Relaxed structures: CuSeO3

The amount of Te in CuSeO3 was varied, by putting it in place of one Se atom in cells of 40 and 20 atoms. In each cell the atoms and the lattice relaxed.

CuSeO3 (Pnma), spin-polarized, relaxed in r2SCAN (VASP):
{"group": "Pnma", "cell": {"a": 6.047, "b": 7.255, "c": 5.341}, "sites": [["Cu", "4a", 0, 0, 0], ["O", "4c", 0.0678, 0.25, 0.1669], ["O", "8d", 0.2041, 0.0687, 0.5888], ["Se", "4c", 0.0421, 0.25, 0.4954]]}

CuSeO3 (Pnma), spin-polarized, relaxed in PBEsol (VASP):
{"group": "Pnma", "cell": {"a": 6.005, "b": 7.15, "c": 5.351}, "sites": [["Cu", "4a", 0, 0, 0], ["O", "4c", 0.0681, 0.25, 0.1649], ["O", "8d", 0.2016, 0.0658, 0.5918], ["Se", "4c", 0.0347, 0.25, 0.4957]]}

Te substituting for Se in CuSeO3 (Pnma), 12.5% Te, spin-polarized, relaxed in r2SCAN (VASP):
40
Lattice="-6.0849 0 -5.4288 6.0186 0 -5.3551 -0.0332 -7.2559 -5.3919" pbc="T T T"
Te 0.015 -5.442 -13.47
O 1.179 -6.83 -12.947
O -0.473 -1.805 -11.701
O 4.171 -6.761 -11.259
O -1.832 -6.76 -11.223
O -1.832 -4.124 -11.223
Se 3.196 -5.442 -10.764
Cu -0.043 -3.608 -10.769
Se -2.819 -5.442 -10.729
O 1.734 -3.096 -10.278
O 0.368 -5.442 -9.876
O -2.68 -5.442 -8.977
O 3.366 -5.442 -8.998
O -1.279 -3.098 -8.574
O 4.781 -3.159 -8.513
O -1.271 -0.469 -8.549
Se 0.199 -5.442 -8.129
Cu -3.064 -3.603 -8.071
Cu 2.961 -3.624 -8.091
Se -0.282 -1.801 -8.061
Cu 2.987 -0.025 -8.035
O 1.176 -6.757 -7.619
O -4.839 -4.054 -7.592
O 1.176 -4.127 -7.619
O -3.46 -1.779 -7.194
O 2.592 -1.849 -7.157
O -0.44 -1.823 -6.309
O -1.847 -4.123 -5.904
Cu -0.034 -7.231 -5.464
Cu -0.034 -3.652 -5.464
Se 2.739 -1.851 -5.4
Se -3.313 -1.777 -5.437
Cu -0.01 -0.02 -5.377
O -4.306 -0.468 -4.966
O 1.745 -3.16 -4.929
O 1.767 -0.532 -4.886
O 0.333 -5.442 -4.592
O -1.246 -0.53 -3.182
Se -0.248 -1.827 -2.669
Cu 2.995 -0.004 -2.699

Te substituting for Se in CuSeO3 (Pnma), 12.5% Te, spin-polarized, relaxed in PBEsol (VASP):
40
Lattice="-6.032 0 -5.4335 5.9603 0 -5.3532 -0.0358 -7.1531 -5.3934" pbc="T T T"
Te -0.063 -5.365 -13.466
O 1.138 -6.754 -12.922
O -0.476 -1.78 -11.694
O -1.836 -6.681 -11.252
O 4.116 -6.684 -11.284
O -1.836 -4.048 -11.252
Se 3.118 -5.365 -10.775
Cu -0.042 -3.56 -10.775
Se -2.848 -5.365 -10.735
O 1.732 -3.069 -10.253
O 0.364 -5.365 -9.888
O -2.662 -5.365 -8.969
O 3.334 -5.365 -8.99
O -1.259 -3.067 -8.6
O -1.248 -0.439 -8.575
O 4.749 -3.137 -8.535
Se 0.14 -5.365 -8.129
Cu -3.044 -3.552 -8.076
Cu 2.926 -3.574 -8.096
Se -0.231 -1.773 -8.066
Cu 2.952 -0.024 -8.035
O 1.14 -6.68 -7.597
O -4.822 -3.976 -7.569
O 1.14 -4.049 -7.597
O -3.436 -1.753 -7.205
O 2.56 -1.824 -7.165
O -0.44 -1.796 -6.301
O -1.845 -4.046 -5.931
Cu -0.031 -7.128 -5.469
Cu -0.031 -3.601 -5.469
Se 2.763 -1.827 -5.396
Se -3.233 -1.749 -5.436
Cu -0.007 -0.016 -5.382
O 1.747 -3.138 -4.905
O 1.768 -0.507 -4.86
O -4.249 -0.439 -4.945
O 0.329 -5.365 -4.598
O -1.223 -0.509 -3.206
Se -0.196 -1.803 -2.673
Cu 2.961 -0.002 -2.703

Te substituting for Se in CuSeO3 (Pnma), 25% Te, spin-polarized, relaxed in r2SCAN (VASP):
20
Lattice="0.0651 0 5.4519 6.0587 0 0.0724 0 7.2457 0" pbc="T T T"
Se 3.284 1.811 0.088
O 1.789 4.121 0.492
O 1.789 6.747 0.492
O 0.392 1.811 0.813
O 3.438 1.811 1.851
O 4.874 4.12 2.328
O 4.874 6.748 2.328
Te 0.123 1.811 2.713
Cu 3.059 3.65 2.783
Se 5.881 5.434 2.828
Cu 3.059 7.218 2.783
O 1.285 0.425 3.249
O 1.285 3.197 3.249
O 2.709 5.434 3.705
O 5.721 5.434 4.578
O 4.331 0.492 5.047
O 4.331 3.131 5.047
Cu 0.089 0.007 5.393
Cu 0.089 3.616 5.393
Se 2.842 5.434 5.463

Te substituting for Se in CuSeO3 (Pnma), 25% Te, spin-polarized, relaxed in PBEsol (VASP):
20
Lattice="0.0709 0 5.4576 6.0015 0 0.0796 0 7.1304 0" pbc="T T T"
Se 3.206 1.783 0.086
O 1.797 4.034 0.52
O 1.797 6.661 0.52
O 0.39 1.783 0.811
O 3.407 1.783 1.869
O 4.846 4.036 2.316
O 4.846 6.66 2.316
Te 0.048 1.783 2.721
Cu 3.026 3.59 2.782
Se 5.888 5.348 2.838
Cu 3.026 7.105 2.782
O 1.25 0.397 3.279
O 1.25 3.168 3.279
O 2.683 5.348 3.705
O 5.676 5.348 4.602
O 4.286 0.465 5.034
O 4.286 3.1 5.034
Cu 0.104 0.01 5.391
Cu 0.104 3.555 5.391
Se 2.878 5.348 5.474
